Crystal record: Cu2CdGeSe2S2 (P-42m)

This crystal was built from Cu2CdGeSe4 (I-42m) by making a 2 + 2 superlattice of Se and S (001) planes.

How was it computed?
We optimised the atoms and lattice with plane-wave HSE06 in VASP, keeping the symmetry. We then ran HLE17 (VASP) on the result. For comparison we relaxed it with r2SCAN (VASP) and the machine-learned potential PET-OMAD-S.

Computing times, on virtual CPUs of a shared Intel Xeon server
Method | k-points | One run
HSE06 (VASP) | 3×3×2 | 25 min on 16 CPUs
r2SCAN (VASP) | 5×5×3 | 3.4 min on 8 CPUs
HLE17 (VASP) | 5×5×3 | 5.4 min on 4 CPUs
PBE0 (VASP) | 3×3×2 | 11 min on 16 CPUs
PET-OMAD-S | n/a | under 1 s on 1 CPU
One run is the wall time to compute the 16-atom cell from scratch, at fixed geometry with those k-points, plus any analysis of its bands, orbitals and charges, which differs between methods. Semilocal runs correct the energies, forces and stresses of HSE06 (VASP) and PBE0 (VASP) for a coarse k-mesh, and a single run's time leaves them out.

The formation energy's elemental references include the S8 molecule. HLE17 is the meta-GGA TPSS with its exchange raised by a quarter and its correlation halved, for band gaps. The HSE06 k-mesh is coarse, which can put its gap about 0.05 eV off.

What does the calculation predict?
Property | HSE06 | r2SCAN | PET-OMAD-S | HLE17
Band gap (eV) | 1.29 | 0.44 | n/a | 0.82
Formation energy (eV/atom) | −0.492 | −0.468 | −0.377 | n/a
Volume per atom (Å³) | 21.68 | 21.39 | 20.89 | n/a
Bulk modulus (GPa) | n/a | n/a | 70 | n/a
Harmonic-mean electron mass (m_e) | n/a | 0.084 | n/a | 0.156
Harmonic-mean hole mass (m_e) | n/a | 0.26 | n/a | 0.44

In HSE06 the gap is direct in this ordered cell; the valence edge is mainly Cu d and Se p. PBE0 typically makes a semiconductor's gap 0.5 eV too wide. The hybrid PBE0 in the program VASP disagrees on the band gap, giving 1.89 eV. PBEsol in the program GPAW disagrees on the band gap, giving 0.06 eV.

What is known of its stability?
At 0 K, PET-OMAD-S finds no imaginary vibration in a supercell of 64 atoms.

Where are the atoms?
The crystal is tetragonal, P-42m (No. 111), with a = 5.651 Å, c = 10.862 Å. Its sites are Cu 4m (0, 1/2, 0.2678); Ge 1c (0, 0, 1/2), 1d (1/2, 1/2, 0); S 4n (0.224, 0.224, 0.6242); Se 4n (0.271, 0.271, 0.1389); Cd 1a (0, 0, 0), 1b (1/2, 1/2, 1/2). Cu has 2 S at 2.33 and 2 Se at 2.45 Å.